Orthorhombic Ba2Sr3Pd from first principles

The starting structure is a calculated one from the Alexandria database (agm005832657).

Method
We optimised the atoms and lattice with plane-wave r2SCAN in VASP, keeping the symmetry. We then ran all-electron LDA (VWN) (FLEUR) on the result. For comparison we relaxed it with PBEsol (VASP) and the machine-learned potential MACE-MPA-0.

Computing times, on virtual CPUs of a shared Intel Xeon server
Method | k-points | One run
r2SCAN (VASP) | 8×8×8 | not given
r2SCAN (GPAW) | 8×8×8 | 49 min on 8 CPUs
PBEsol (VASP) | 8×8×8 | not given
LDA (VWN) (FLEUR) | 8×8×8 | not given
MS-PBEl (VASP) | 8×8×8 | not given
MACE-MPA-0 | n/a | under 1 s on 1 CPU
One run is the wall time to compute the 6-atom cell from scratch, at fixed geometry with those k-points, plus any analysis of its bands, orbitals and charges, which differs between methods.

The density of states is a broadened average over interpolated bands, and can be 20% or more from the value at the Fermi level itself. The k-mesh alone can make changes of about 3% in the density of states, so its trend here is hardly resolved.

Properties
Property | Method and value
Formation energy (eV/atom) | r2SCAN gives −0.226, PBEsol gives −0.199, MACE-MPA-0 gives −0.232
Volume per atom (Å³) | r2SCAN gives 51.12, PBEsol gives 47.38, MACE-MPA-0 gives 50.07
Bulk modulus (GPa) | MACE-MPA-0 gives 14
Density of states within 0.4 eV of E_F (states/eV per atom) | r2SCAN gives 0.97, PBEsol gives 1.04, LDA (VWN) gives 1.06

It has no band gap in r2SCAN.

Stability
At 0 K, MACE-MPA-0 finds no imaginary vibration in a supercell of 48 atoms.

Structure
The crystal is orthorhombic (Immm). Its primitive cell in POSCAR format:
Ba2Sr3Pd
1.0
-4.5031 0 0
0 6.0533 0
2.2515 -3.0267 -11.253
Sr Pd Ba
3 1 2
Direct
0 0 0
0.5914 0.5914 0.1827
0.4086 0.4086 0.8173
0 0.5 0
0.8045 0.8045 0.609
0.1955 0.1955 0.391